Computed properties of In2B2N2SbAs (Cm)

In2B2N2SbAs was derived from GaBNSb (P3m1; itself made from GaN by substitution) by replacing 50% of the Sb by As in an ordered pattern, then replacing Ga by In.

r2SCAN: meta-GGA DFT (our DFT code), gave the structure
HSE06: hybrid DFT (our DFT code), relaxed for itself
PBEsol: plane-wave DFT (our DFT code), relaxed for itself
PET-OMat-S: machine-learned potential, relaxed for itself

Computing times, on virtual CPUs of a shared AMD EPYC server
Method | k-points | One run
r2SCAN (our DFT code) | 11×7×11 | 3.6 min on 1 CPU
PBEsol (our DFT code) | 11×7×11 | 2.2 min on 1 CPU
r2SCAN+SOC (our DFT code) | 11×7×11 | 2.7 min on 4 CPUs
MS0 (VASP) | 11×7×11 | not given
HSE06 (our DFT code) | 9×6×9 | 82 s on 8 CPUs
HISS (our DFT code) | 9×6×9 | 78 s on 8 CPUs
PET-OMat-S | n/a | under 1 s on 1 CPU
One run is the wall time to compute the 8-atom cell from scratch, at fixed geometry with those k-points, plus any analysis of its bands, orbitals and charges, which differs between methods.

HSE06 tends to make a metal's bands too wide and its moments too large, so a GGA is often nearer to measurement. The density of states is a broadened average over interpolated bands, and can be 20% or more from the value at the Fermi level itself.

The crystal is monoclinic (Cm). Its primitive cell in fractional coordinates:
a, b, c = 3.526, 6.131, 6.938 Å; α, β, γ = 116.38°, 104.72°, 90°
B 0.9721 0.6301 0.9441
B 0.4664 0.144 0.9328
N 0.3377 0.0039 0.6754
N 0.844 0.5116 0.6879
In 0.7663 0.7635 0.5326
In 0.2771 0.2791 0.5542
As 0.5393 0.535 0.0786
Sb 0.0471 0.0494 0.0943

Property | r2SCAN | HSE06 | PBEsol | PET-OMat-S
Formation energy (eV/atom) | −0.020 | 0.058 | 0.036 | 0.052
Volume per atom (Å³) | 16.11 | 15.92 | 15.90 | 16.53
Bulk modulus (GPa) | n/a | n/a | 107 | 93
Density of states at E_F (states/eV per atom) | 0.09 | 0.06 | 0.11 | n/a
Shear modulus (GPa) | n/a | n/a | 53 | 45
Debye temperature from elasticity (K) | n/a | n/a | 386 | 357
Highest phonon at Γ (cm⁻¹) | 868 | n/a | 878 | 854

It has no band gap in r2SCAN. It has none in HSE06 or HISS either.

At 0 K, r2SCAN finds no imaginary vibration at the zone centre.